Relaxed structures: VO2

In VO2, one V atom in 8 was replaced by Si, P or Y. All runs used one cell of 24 atoms, in which the atoms and the lattice relaxed.

Si substituting for V in VO2 (Pnma), 1 in 8, spin-polarized, relaxed in r2SCAN:
24
Lattice="-0.0089 2.8252 4.7674 -0.0089 -2.8252 4.7674 9.1866 0 -0.0178" pbc="T T T"
O 4.766 -0.702 1.343
O 2.394 0.706 1.714
V 5.819 0.706 1.953
V 3.266 -0.69 2.773
O 6.745 -0.71 2.961
O 4.352 0.706 3.385
O 9.1 -2.119 3.797
O 9.005 0.706 3.758
O 2.124 -0.794 4.231
O 2.124 2.206 4.231
V 7.917 -0.716 4.339
V 7.917 2.128 4.339
Si 1.286 -2.119 5.062
V 1.148 0.706 5.252
O 7.055 -2.119 5.351
O 7.086 0.706 5.359
O 0.312 -0.799 5.775
O 0.312 2.211 5.775
O 4.757 -0.711 6.111
O 2.395 0.706 6.578
V 5.803 0.706 6.725
V 3.257 -0.723 7.541
O 6.736 -0.703 7.728
O 4.35 0.706 8.126

Si substituting for V in VO2 (Pnma), 1 in 8, spin-polarized, relaxed in PBEsol:
24
Lattice="-0.0186 2.8073 4.7545 -0.0186 -2.8073 4.7545 9.1976 0 -0.0365" pbc="T T T"
O 4.784 -0.701 1.33
O 2.416 0.702 1.657
V 5.821 0.702 1.975
V 3.264 -0.691 2.726
O 6.719 -0.709 3.002
O 4.342 0.702 3.361
O 8.984 0.702 3.716
O 9.077 -2.105 3.759
O 2.099 -0.78 4.155
O 2.099 2.184 4.155
V 7.92 -0.71 4.365
V 7.92 2.114 4.365
Si 1.266 -2.105 5.018
V 1.149 0.702 5.17
O 7.062 -2.105 5.386
O 7.11 0.702 5.397
O 0.305 -0.796 5.753
O 0.305 2.2 5.753
O 4.766 -0.703 6.084
O 2.423 0.702 6.477
V 5.812 0.702 6.738
V 3.246 -0.713 7.48
O 6.7 -0.695 7.757
O 4.335 0.702 8.092

P substituting for V in VO2 (Pnma), 1 in 8, spin-polarized, relaxed in r2SCAN:
24
Lattice="-0.0052 2.8386 4.7256 -0.0052 -2.8386 4.7256 9.2413 0 -0.0115" pbc="T T T"
O 0.37 -0.543 0.971
O 4.847 -0.705 1.371
O 2.388 0.71 1.543
V 5.872 0.71 2.071
V 3.293 -0.723 2.621
O 6.745 -0.711 3.086
O 4.276 0.71 3.342
O 9.04 0.71 3.749
O 9.141 -2.129 3.757
O 2.055 -0.888 4.101
O 2.055 2.308 4.101
V 7.983 -0.72 4.436
V 7.983 2.14 4.436
P 1.225 -2.129 4.973
V 1.277 0.71 4.971
O 7.139 -2.129 5.433
O 7.204 0.71 5.471
O 0.365 -0.876 5.697
O 4.842 -0.715 6.096
O 2.467 0.71 6.317
V 5.873 0.71 6.784
V 3.288 -0.696 7.346
O 6.74 -0.708 7.812
O 4.309 0.71 8.064

P substituting for V in VO2 (Pnma), 1 in 8, spin-polarized, relaxed in PBEsol:
24
Lattice="-0.0211 2.8225 4.701 -0.0211 -2.8225 4.701 9.2169 0 -0.0426" pbc="T T T"
O 0.375 -0.555 0.964
O 4.818 -0.719 1.331
O 2.402 0.706 1.516
V 5.823 0.706 2.027
V 3.295 -0.742 2.591
O 6.691 -0.698 3.074
O 4.22 0.706 3.313
O 9.087 -2.117 3.707
O 8.975 0.706 3.672
O 2.033 -0.885 4.047
O 2.033 2.296 4.047
V 7.95 -0.715 4.407
V 7.95 2.126 4.407
P 1.212 -2.117 4.95
V 1.272 0.706 4.866
O 7.091 -2.117 5.408
O 7.191 0.706 5.458
O 0.354 -0.856 5.665
O 4.796 -0.693 6.031
O 2.44 0.706 6.276
V 5.858 0.706 6.754
V 3.274 -0.669 7.292
O 6.67 -0.713 7.775
O 4.308 0.706 8.033

Y substituting for V in VO2 (Pnma), 1 in 8, spin-polarized, relaxed in r2SCAN:
24
Lattice="0.129 3.0074 4.6785 0.129 -3.0074 4.6785 9.6569 0 0.2429" pbc="T T T"
O 5.126 -0.746 1.545
O 2.834 0.752 1.838
V 6.306 0.752 2.236
V 3.762 -0.609 2.754
O 6.983 -0.791 3.2
O 4.781 0.752 3.529
O 9.072 0.752 3.639
O 9.257 -2.256 3.798
O 2.608 -0.427 4.215
O 2.608 1.931 4.215
V 8.415 -0.713 4.442
V 8.415 2.217 4.442
Y 1.587 -2.256 4.619
V 1.597 0.752 5.336
O 0.406 -0.531 5.464
O 0.406 2.034 5.464
O 7.573 -2.256 5.57
O 7.507 0.752 5.556
O 5.255 -0.757 6.224
O 2.518 0.752 6.816
V 6.34 0.752 6.902
V 3.891 -0.894 7.432
O 7.112 -0.713 7.878
O 4.618 0.752 8.088

Y substituting for V in VO2 (Pnma), 1 in 8, spin-polarized, relaxed in PBEsol:
24
Lattice="0.0974 2.9679 4.7916 0.0974 -2.9679 4.7916 9.485 0 0.1883" pbc="T T T"
O 5.048 -0.742 1.584
O 2.835 0.742 1.969
V 6.212 0.742 2.168
V 3.69 -0.618 2.948
O 6.935 -0.792 3.138
O 4.713 0.742 3.644
O 9.037 0.742 3.656
O 9.11 -2.226 3.872
O 2.389 -0.501 4.261
O 2.389 1.985 4.261
V 8.296 -0.694 4.455
V 8.296 2.178 4.455
Y 1.446 -2.226 5.179
V 1.508 0.742 5.369
O 7.289 0.742 5.479
O 7.388 -2.226 5.596
O 0.203 -0.511 5.626
O 0.203 1.995 5.626
O 5.145 -0.742 6.375
O 2.508 0.742 6.741
V 6.204 0.742 6.883
V 3.787 -0.866 7.739
O 7.032 -0.691 7.929
O 4.495 0.742 8.306
